Relaxed structures: Na2SnO2

In Na2SnO2, every Sn atom was replaced by Ge or Pb. Each began in the structure of Na2SnO2, and the atoms and the lattice relaxed within its symmetry.

Na2SnO2 (P212121), relaxed in PBEsol:
{"group": "P2_12_12_1", "cell": {"a": 5.116, "b": 6.623, "c": 9.651}, "sites": [["Na", "4a", 0.0059, 0.1239, 0.0782], ["Na", "4a", 0.0092, 0.1304, 0.7591], ["O", "4a", 0.0009, 0.8927, 0.5802], ["O", "4a", 0.0801, 0.3426, 0.5568], ["Sn", "4a", 0.0153, 0.6017, 0.0716]]}

Na2GeO2 (P212121), held on the lattice of Na2SnO2, relaxed in PBEsol:
{"group": "P2_12_12_1", "cell": {"a": 5.116, "b": 6.623, "c": 9.651}, "sites": [["Ge", "4a", 0.0153, 0.6016, 0.0581], ["Na", "4a", 0.0034, 0.1175, 0.078], ["Na", "4a", 0.0109, 0.1514, 0.754], ["O", "4a", 0.0026, 0.4067, 0.9238], ["O", "4a", 0.1251, 0.3237, 0.5452]]}
